Relaxed structures: In2Ga5P2Sb5

In In2Ga5P2Sb5, every Ga atom was replaced by B or Al. Each began in the structure of In2Ga5P2Sb5, and the atoms and the lattice relaxed within its symmetry.

In2Al5P2Sb5 (Cm), held on the lattice of In2Ga5P2Sb5, relaxed in PBEsol (VASP):
{"group": "Cm", "cell": {"a": 18.472, "b": 4.264, "c": 10.474, "beta": 111.55}, "sites": [["Al", "2a", 0.0921, 0.5, 0.7366], ["Al", "2a", 0.1476, 0, 0.4288], ["Al", "2a", 0.2012, 0.5, 0.1121], ["Al", "2a", 0.2862, 0, 0.8814], ["Al", "2a", 0.4831, 0.5, 0.9955], ["In", "2a", 0.3648, 0.5, 0.5761], ["In", "2a", 0.4281, 0, 0.2662], ["P", "2a", 0.2229, 0.5, 0.9013], ["P", "2a", 0.4222, 0, 0.0179], ["Sb", "2a", 0.0157, 0, 0.7683], ["Sb", "2a", 0.0765, 0.5, 0.472], ["Sb", "2a", 0.1314, 0, 0.1659], ["Sb", "2a", 0.2851, 0, 0.6275], ["Sb", "2a", 0.3432, 0.5, 0.3003]]}
